Computed properties of Cd3Pb5O8 (Imm2)

Cd3Pb5O8 was modelled from Cd3Sn5O8 (Imm2; itself made from SnO by substitution) by replacing Sn by Pb.

Method
We optimised the atoms and lattice with plane-wave PBE+D3(BJ) in VASP, keeping the symmetry. We then ran r2SCAN (VASP) on the result.

Computing times, on virtual CPUs of a shared server
Method | k-points | One run
PBE+D3(BJ) (VASP) | 6×6×6 | 3.3 min on 16 CPUs
r2SCAN (VASP) | 6×6×6 | 9.7 min on 8 CPUs
One run is the wall time to compute the 16-atom cell from scratch, at fixed geometry with those k-points, plus any analysis of its bands, orbitals and charges, which differs between methods.

A machine-learned potential finds that this structure, once disturbed, distorts and gains at least 38 meV per atom. Spin-orbit coupling is left out of the properties listed below, though the crystal holds Pb. In PBE+D3(BJ), the conduction edge lies off the points of symmetry and was only roughly located, which at times puts the electron mass 10% or more off.

Structure
The crystal is orthorhombic (Imm2). Its primitive cell in extended XYZ format, in Å:
16
Lattice="0 -5.9552 0 -5.9081 0 0 2.9541 -2.9776 -8.6649" pbc="T T T"
O -1.47 -4.535 -4.283
O -1.47 -7.376 -4.283
O -4.438 -7.376 -4.283
O -4.438 -4.535 -4.283
O -4.417 -1.511 -0.104
O -4.417 -4.444 -0.104
O -1.491 -4.444 -0.104
O -1.491 -1.511 -0.104
Cd 0 -5.955 -0.8
Cd 0 -2.978 -3.656
Cd -2.954 -2.978 -4.881
Pb -2.954 -5.955 -3.14
Pb -2.954 -2.978 -1.232
Pb -2.954 -5.955 -7.639
Pb 0 -5.955 -5.432
Pb 0 -2.978 -7.663

Cd has 4 O at 2.23 Å; Pb has 4 O at 2.34 to 2.38 Å.

Properties
Band gap (eV): PBE+D3(BJ) gives 1.34, r2SCAN gives 1.63
Formation energy (eV/atom): PBE+D3(BJ) gives −0.977
Volume per atom (Å³): PBE+D3(BJ) gives 19.05
Harmonic-mean electron mass (m_e): PBE+D3(BJ) gives 0.469, r2SCAN gives 0.482

In PBE+D3(BJ) the gap is indirect; the valence edge is mainly O p and Pb s.